Crystal record: Ru12Al2Ga (I4/m)

This crystal was modelled from Fe4Ga (I4/m) by replacing Fe by Ru, then replacing 66.7% of the Ga by Al in an ordered pattern.

Method
Structure relaxed by r2SCAN in the program VASP. Also run on that structure: the hybrid HSE06 (VASP). Relaxed separately: the machine-learned potential PET-OMat-S and SOGGA (VASP).

Computing times, on virtual CPUs of a shared Intel Xeon server
Method | k-points | One run
r2SCAN (VASP) | 6×6×6 | 2.6 min on 6 CPUs
SOGGA (VASP) | 6×6×6 | 3.9 min on 2 CPUs
HSE06 (VASP) | 6×6×6 | 2.3 h on 16 CPUs
PET-OMat-S | n/a | under 1 s on 1 CPU
One run is the wall time to compute the 15-atom cell from scratch, at fixed geometry with those k-points, plus any analysis of its bands, orbitals and charges, which differs between methods. HSE06 (VASP) takes its exact exchange from every second k-point along each axis.

HSE06 tends to make a metal's bands too wide and its moments too large, so a GGA is often nearer to measurement. SOGGA is a GGA for solids, which keeps the gradient expansion to second order. The density of states is a broadened average over interpolated bands, and can be 20% or more from the value at the Fermi level itself.

Structure
Tetragonal, I4/m (No. 87), with a = 6.022 Å, c = 11.328 Å
Ru 16i (0.306, 0.100, 0.1669), 8h (0.197, 0.401, 0)
Al 4e (0, 0, 0.3326)
Ga 2a (0, 0, 0)

Stability
At 0 K, PET-OMat-S finds no imaginary vibration in a supercell of 60 atoms.

Properties
Method | Formation energy (eV/atom) | Volume per atom (Å³) | Bulk modulus (GPa) | Density of states within 0.4 eV of E_F (states/eV per atom)
r2SCAN | −0.056 | 13.69 | n/a | 1.13
HSE06 | n/a | n/a | n/a | 0.82
PET-OMat-S | −0.045 | 13.93 | 247 | n/a
SOGGA | −0.031 | 13.38 | n/a | 1.14

It has no band gap in r2SCAN, and the states at the Fermi level are mainly Ru d. It has none in HSE06 either.